Crystal record: Mn5Au (P-62m)

This crystal was modelled from Mn5Ni (P-62m) by replacing Ni by Au.

How was it computed?
We optimised the atoms and lattice with plane-wave r2SCAN in our DFT code, keeping the symmetry. For comparison we relaxed it with the hybrid HSE06 (our DFT code) and PBEsol (our DFT code).

Computing times, on virtual CPUs of a shared AMD EPYC server
Method | k-points | One run
r2SCAN (our DFT code) | 10×10×9 | 2.4 min on 1 CPU
PBEsol (our DFT code) | 10×10×9 | 88 s on 1 CPU
TPSS (VASP) | 10×10×9 | not given
OFR2 (VASP) | 10×10×9 | not given
HSE06 (our DFT code) | 8×8×7 | 57 s on 12 CPUs
One run is the wall time to compute the 6-atom cell from scratch, at fixed geometry with those k-points, plus any analysis of its bands, orbitals and charges, which differs between methods.

r2SCAN tends to overstate a metal's moments. The formation energy's elemental references include antiferromagnetic fcc Mn. HSE06 tends to make a metal's bands too wide and its moments too large, so a GGA is often nearer to measurement. The density of states is a broadened average over interpolated bands, and can be 20% or more from the value at the Fermi level itself. The spins were started parallel, and another order may lie lower.

Where are the atoms?
The crystal is hexagonal (P-62m). Its primitive cell in POSCAR format:
Mn5Au
1.0
4.94 0 0
-2.47 4.2782 0
0 0 4.4163
Mn Au
5 1
Direct
0.3333 0.6667 0
0.6667 0.3333 0
0.3336 0 0.5
0.6664 0.6664 0.5
0 0.3336 0.5
0 0 0

What does the calculation predict?
Property | Method and value
Formation energy (eV/atom) | PBEsol gives 0.140
Spin moment per atom (μB) | HSE06 gives 3.65, PBEsol gives 0.08
Volume per atom (Å³) | PBEsol gives 11.35
Bulk modulus (GPa) | PBEsol gives 262
Density of states at E_F (states/eV per atom) | HSE06 gives 0.63, PBEsol gives 1.21
Shear modulus (GPa) | PBEsol gives 123

The machine-learned potential SevenNet-l3i5 disagrees on the volume per atom, giving 15.04 Å³. OptB88-vdW in the program VASP disagrees on the density of states at E_F, giving 1.98 states/eV per atom.

What is known of its stability?
At 0 K, PBEsol finds no imaginary vibration at the zone centre, though HSE06 finds it unstable, with imaginary vibration at the zone centre (down to 105i cm⁻¹).